Relaxed structures: YPd5Te

In YPd5Te, every Te atom was replaced by S or Se. Each began in the structure of YPd5Te, and the atoms and the lattice relaxed within its symmetry.

YPd5Te (P4/mmm), relaxed in BEEF-vdW (VASP):
{"group": "P4/mmm", "cell": {"a": 4.243, "c": 7.457}, "sites": [["Pd", "1c", 0.5, 0.5, 0], ["Pd", "4i", 0, 0.5, 0.272], ["Te", "1d", 0.5, 0.5, 0.5], ["Y", "1a", 0, 0, 0]]}

YPd5Te (P4/mmm), relaxed in revTPSS (VASP):
{"group": "P4/mmm", "cell": {"a": 4.143, "c": 7.285}, "sites": [["Pd", "1c", 0.5, 0.5, 0], ["Pd", "4i", 0, 0.5, 0.2739], ["Te", "1d", 0.5, 0.5, 0.5], ["Y", "1a", 0, 0, 0]]}

YPd5S (P4/mmm), relaxed in PBEsol (VASP):
{"group": "P4/mmm", "cell": {"a": 4.018, "c": 6.96}, "sites": [["Pd", "1c", 0.5, 0.5, 0], ["Pd", "4i", 0, 0.5, 0.2974], ["S", "1d", 0.5, 0.5, 0.5], ["Y", "1a", 0, 0, 0]]}

YPd5S (P4/mmm), relaxed in BEEF-vdW (VASP):
{"group": "P4/mmm", "cell": {"a": 4.129, "c": 7.115}, "sites": [["Pd", "1c", 0.5, 0.5, 0], ["Pd", "4i", 0, 0.5, 0.2949], ["S", "1d", 0.5, 0.5, 0.5], ["Y", "1a", 0, 0, 0]]}

YPd5Se (P4/mmm), relaxed in PBEsol (VASP):
{"group": "P4/mmm", "cell": {"a": 4.078, "c": 7.068}, "sites": [["Pd", "1c", 0.5, 0.5, 0], ["Pd", "4i", 0, 0.5, 0.2875], ["Se", "1d", 0.5, 0.5, 0.5], ["Y", "1a", 0, 0, 0]]}

YPd5Se (P4/mmm), relaxed in BEEF-vdW (VASP):
{"group": "P4/mmm", "cell": {"a": 4.189, "c": 7.239}, "sites": [["Pd", "1c", 0.5, 0.5, 0], ["Pd", "4i", 0, 0.5, 0.285], ["Se", "1d", 0.5, 0.5, 0.5], ["Y", "1a", 0, 0, 0]]}

YPd5Se (P4/mmm), relaxed in revTPSS (VASP):
{"group": "P4/mmm", "cell": {"a": 4.093, "c": 7.063}, "sites": [["Pd", "1c", 0.5, 0.5, 0], ["Pd", "4i", 0, 0.5, 0.2878], ["Se", "1d", 0.5, 0.5, 0.5], ["Y", "1a", 0, 0, 0]]}

YPd5Se (P4/mmm), held on the lattice of YPd5Te, relaxed in r2SCAN (VASP):
{"group": "P4/mmm", "cell": {"a": 4.181, "c": 7.353}, "sites": [["Pd", "1c", 0.5, 0.5, 0], ["Pd", "4i", 0, 0.5, 0.2833], ["Se", "1d", 0.5, 0.5, 0.5], ["Y", "1a", 0, 0, 0]]}

YPd5Se (P4/mmm), held on the lattice of YPd5Te, relaxed in PBEsol (VASP):
{"group": "P4/mmm", "cell": {"a": 4.121, "c": 7.333}, "sites": [["Pd", "1c", 0.5, 0.5, 0], ["Pd", "4i", 0, 0.5, 0.2855], ["Se", "1d", 0.5, 0.5, 0.5], ["Y", "1a", 0, 0, 0]]}

YPd5Se (P4/mmm), held on the lattice of YPd5Te, relaxed in BEEF-vdW (VASP):
{"group": "P4/mmm", "cell": {"a": 4.243, "c": 7.457}, "sites": [["Pd", "1c", 0.5, 0.5, 0], ["Pd", "4i", 0, 0.5, 0.282], ["Se", "1d", 0.5, 0.5, 0.5], ["Y", "1a", 0, 0, 0]]}
